Relaxed structures: Co2B

Films of Co2B with (100) faces were cut to different thicknesses. Each has the bulk's composition, and bare surfaces. The in-plane lattice was held at the bulk's, and all atoms relaxed.

The (100) surface of Co2B (I4/mcm), 4.9 Å film, spin-polarized, relaxed in PBEsol:
12
Lattice="4.902 0 0 0 4.1851 0 0 0 17.0861" pbc="T T F"
Co 3.93 0 6.626
Co 0.972 2.093 6.626
B 2.451 1.046 7.416
B 2.451 3.139 7.416
Co 0.833 0 8.013
Co 4.069 2.093 8.013
Co 3.284 0 9.074
Co 1.618 2.093 9.074
B 0 1.046 9.67
B 0 3.139 9.67
Co 1.479 0 10.46
Co 3.423 2.093 10.46

The (100) surface of Co2B (I4/mcm), 7.4 Å film, spin-polarized, relaxed in PBEsol:
18
Lattice="4.902 0 0 0 4.1851 0 0 0 19.537" pbc="T T F"
Co 3.952 0 6.613
Co 0.95 2.093 6.613
B 2.451 1.046 7.399
B 2.451 3.139 7.399
Co 0.807 0 8.042
Co 4.095 2.093 8.042
Co 3.3 0 8.994
Co 1.602 2.093 8.994
B 0 1.046 9.769
B 0 3.139 9.769
Co 1.602 0 10.543
Co 3.3 2.093 10.543
Co 4.095 0 11.495
Co 0.807 2.093 11.495
B 2.451 1.046 12.138
B 2.451 3.139 12.138
Co 0.95 0 12.924
Co 3.952 2.093 12.924

The (100) surface of Co2B (I4/mcm), 9.8 Å film, spin-polarized, relaxed in PBEsol:
24
Lattice="4.902 0 0 0 4.1851 0 0 0 21.9879" pbc="T T F"
Co 3.958 0 6.616
Co 0.944 2.093 6.616
B 2.451 1.046 7.386
B 2.451 3.139 7.386
Co 0.809 0 8.055
Co 4.093 2.093 8.055
Co 3.289 0 8.988
Co 1.613 2.093 8.988
B 0 1.046 9.773
B 0 3.139 9.773
Co 1.625 0 10.574
Co 3.277 2.093 10.574
Co 4.076 0 11.414
Co 0.826 2.093 11.414
B 2.451 1.046 12.215
B 2.451 3.139 12.215
Co 0.838 0 13
Co 4.064 2.093 13
Co 3.26 0 13.933
Co 1.642 2.093 13.933
B 0 1.046 14.602
B 0 3.139 14.602
Co 1.507 0 15.372
Co 3.395 2.093 15.372
